Relaxed structures: SiO2

Biaxial strain was applied to SiO2 in the (0001) plane. Positive strain is tensile. The atoms and the rest of the lattice relaxed, so that the only stress is the imposed one.

SiO2 (P3221), +1.2% biaxial strain in the (0001) plane, relaxed in r2SCAN+D4 (VASP):
{"group": "P3_221", "cell": {"a": 4.949, "c": 5.38}, "sites": [["O", "6c", 0.1461, 0.7321, 0.5484], ["Si", "3a", 0, 0.4692, "1/3"]]}

SiO2 (P3221), +2.4% biaxial strain in the (0001) plane, relaxed in r2SCAN+D4 (VASP):
{"group": "P3_221", "cell": {"a": 5.007, "c": 5.369}, "sites": [["O", "6c", 0.155, 0.7391, 0.5432], ["Si", "3a", 0, 0.4731, "1/3"]]}

SiO2 (P3221), +3.6% biaxial strain in the (0001) plane, relaxed in PBEsol (VASP):
{"group": "P3_221", "cell": {"a": 5.137, "c": 5.431}, "sites": [["O", "6c", 0.1812, 0.7631, 0.5237], ["Si", "3a", 0, 0.4862, "1/3"]]}

SiO2 (P3221), +3.6% biaxial strain in the (0001) plane, relaxed in r2SCAN+D4 (VASP):
{"group": "P3_221", "cell": {"a": 5.066, "c": 5.362}, "sites": [["O", "6c", 0.165, 0.7476, 0.5366], ["Si", "3a", 0, 0.4777, "1/3"]]}

SiO2 (P3221), +3.6% biaxial strain in the (0001) plane, other dimensions held, relaxed in PBEsol (VASP):
{"group": "P3_221", "cell": {"a": 5.137, "c": 5.453}, "sites": [["O", "6c", 0.1836, 0.7653, 0.5217], ["Si", "3a", 0, 0.4874, "1/3"]]}

SiO2 (P3221), +3.6% biaxial strain in the (0001) plane, other dimensions held, relaxed in r2SCAN+D4 (VASP):
{"group": "P3_221", "cell": {"a": 5.066, "c": 5.396}, "sites": [["O", "6c", 0.1678, 0.75, 0.5342], ["Si", "3a", 0, 0.4792, "1/3"]]}
